Relaxed structures: RhAs

A uniaxial stress strained RhAs along [001]. Positive strain is tensile. The atoms and the rest of the lattice relaxed, so that the only stress is the imposed one.

RhAs (Pnma), relaxed in r2SCAN (VASP):
{"group": "Pnma", "cell": {"a": 5.678, "b": 3.614, "c": 6.092}, "sites": [["As", "4c", 0.1967, 0.25, 0.4141], ["Rh", "4c", 0.0007, 0.75, 0.1955]]}

RhAs (Pnma), relaxed in PBEsol (VASP):
{"group": "Pnma", "cell": {"a": 5.621, "b": 3.607, "c": 6.043}, "sites": [["As", "4c", 0.1937, 0.25, 0.4131], ["Rh", "4c", 0.0028, 0.25, 0.8067]]}

RhAs (Pnma), -1.6% uniaxial strain along [001], relaxed in r2SCAN (VASP):
{"group": "Pnma", "cell": {"a": 5.706, "b": 3.635, "c": 5.995}, "sites": [["As", "4c", 0.1959, 0.25, 0.4126], ["Rh", "4c", 0.0001, 0.25, 0.8042]]}

RhAs (Pnma), -1.6% uniaxial strain along [001], relaxed in PBEsol (VASP):
{"group": "Pnma", "cell": {"a": 5.644, "b": 3.632, "c": 5.946}, "sites": [["As", "4c", 0.193, 0.25, 0.4112], ["Rh", "4c", 0.0037, 0.25, 0.8066]]}

RhAs (Pnma), -0.8% uniaxial strain along [001], relaxed in r2SCAN (VASP):
{"group": "Pnma", "cell": {"a": 5.692, "b": 3.624, "c": 6.044}, "sites": [["As", "4c", 0.1963, 0.25, 0.4134], ["Rh", "4c", 0.0003, 0.75, 0.1956]]}

RhAs (Pnma), -0.8% uniaxial strain along [001], relaxed in PBEsol (VASP):
{"group": "Pnma", "cell": {"a": 5.632, "b": 3.619, "c": 5.994}, "sites": [["As", "4c", 0.1933, 0.25, 0.4122], ["Rh", "4c", 0.0033, 0.25, 0.8066]]}

RhAs (Pnma), +0.8% uniaxial strain along [001], relaxed in r2SCAN (VASP):
{"group": "Pnma", "cell": {"a": 5.665, "b": 3.603, "c": 6.142}, "sites": [["As", "4c", 0.1972, 0.25, 0.4147], ["Rh", "4c", 0.0013, 0.75, 0.1953]]}

RhAs (Pnma), +0.8% uniaxial strain along [001], relaxed in PBEsol (VASP):
{"group": "Pnma", "cell": {"a": 5.609, "b": 3.596, "c": 6.091}, "sites": [["As", "4c", 0.194, 0.25, 0.4139], ["Rh", "4c", 0.0022, 0.25, 0.8068]]}

RhAs (Pnma), +1.6% uniaxial strain along [001], relaxed in r2SCAN (VASP):
{"group": "Pnma", "cell": {"a": 5.652, "b": 3.593, "c": 6.19}, "sites": [["As", "4c", 0.1976, 0.25, 0.4152], ["Rh", "4c", 0.0021, 0.75, 0.195]]}

RhAs (Pnma), +1.6% uniaxial strain along [001], relaxed in PBEsol (VASP):
{"group": "Pnma", "cell": {"a": 5.597, "b": 3.584, "c": 6.139}, "sites": [["As", "4c", 0.1943, 0.25, 0.4146], ["Rh", "4c", 0.0015, 0.25, 0.8069]]}

RhAs (Pnma), +1.6% uniaxial strain along [001], other dimensions held, relaxed in r2SCAN (VASP):
{"group": "Pnma", "cell": {"a": 5.678, "b": 3.614, "c": 6.19}, "sites": [["As", "4c", 0.1982, 0.25, 0.4146], ["Rh", "4c", 0.0031, 0.75, 0.1953]]}

RhAs (Pnma), +1.6% uniaxial strain along [001], other dimensions held, relaxed in PBEsol (VASP):
{"group": "Pnma", "cell": {"a": 5.62, "b": 3.608, "c": 6.139}, "sites": [["As", "4c", 0.195, 0.25, 0.4139], ["Rh", "4c", 0.0009, 0.25, 0.8066]]}
